Trigonal Pt2Co3Si4 from first principles

This crystal was derived from Pt2Ni3Si4 (P3m1; itself made from NiSi2 by substitution) by replacing Ni by Co.

Method
The geometry is from r2SCAN (our DFT code, 500 eV cutoff) under symmetry constraints. Values from the hybrid HSE06 (our DFT code) and PBEsol (our DFT code) follow a separate relaxation.

Computing times, on virtual CPUs of a shared AMD EPYC server
Method | k-points | One run
r2SCAN (our DFT code) | 11×11×3 | 62 s on 1 CPU
r2SCAN (VASP) | 11×11×3 | not given
PBEsol (our DFT code) | 11×11×3 | 40 s on 1 CPU
mBEEF (VASP) | 11×11×3 | not given
r2SCAN+rVV10 (our DFT code) | 11×11×3 | 45 s on 1 CPU
HISS (our DFT code) | 10×10×3 | 75 s on 6 CPUs
HSE06 (our DFT code) | 10×10×3 | 62 s on 6 CPUs
One run is the wall time to compute the 9-atom cell from scratch, at fixed geometry with those k-points, plus any analysis of its bands, orbitals and charges, which differs between methods.

A machine-learned potential finds that this structure, once disturbed, distorts and gains at least 55 meV per atom. The properties listed below are for a state with no moment on Co. HSE06 tends to make a metal's bands too wide and its moments too large, so a GGA is often nearer to measurement. The density of states is a broadened average over interpolated bands, and can be 20% or more from the value at the Fermi level itself.

Structure
{"space_group": "P3m1 (No. 156)", "abc_angstrom": [3.693, 3.693, 10.359], "angles": [90, 90, 120], "sites": [["Si", "1c", 0.6667, 0.3333, 0.908], ["Si", "1a", 0, 0, 0.7661], ["Si", "1c", 0.6667, 0.3333, 0.4271], ["Si", "1b", 0.3333, 0.6667, 0.0816], ["Co", "1a", 0, 0, 0.9877], ["Co", "1c", 0.6667, 0.3333, 0.6927], ["Co", "1b", 0.3333, 0.6667, 0.3387], ["Pt", "1b", 0.3333, 0.6667, 0.5737], ["Pt", "1a", 0, 0, 0.2243]]}

Stability
At 0 K, the machine-learned potential PET-OMat-S finds it unstable, with imaginary vibration in a supercell of 36 atoms (down to 65i cm⁻¹).

Properties
Property | r2SCAN | HSE06 | PBEsol
Formation energy (eV/atom) | −0.219 | −0.108 | −0.351
Volume per atom (Å³) | 13.59 | 13.45 | 13.49
Density of states at E_F (states/eV per atom) | 0.55 | 0.41 | 0.61

It has no band gap in r2SCAN. It has none in HISS or HSE06 either.